Relaxed structures: DyHf2Zr

Shear strain was applied to DyHf2Zr between [010] and [100]. The strain is the decrease of the right angle between them, in hundredths of a radian. Indices refer to the conventional cell of the ordered crystal (Pmm2). On the hexagonal axes of the simpler crystal in which Zr and Dy aren't told apart, [010] is of the type <0001> and [100] is of the type <11-20>. Only the atoms relaxed in the strained cells.

DyHf2Zr (Pmm2), +4.5% shear strain between [010] and [100], spin-polarized, relaxed in PBEsol (VASP):
{"group": "P2", "cell": {"a": 3.203, "b": 5.636, "c": 5.121, "beta": 92.58}, "sites": [["Dy", "1a", 0, 0.9942, 0], ["Hf", "1b", 0, 0.6591, 0.5], ["Hf", "1d", 0.5, 0.1829, 0.5], ["Zr", "1c", 0.5, 0.4971, 0]]}
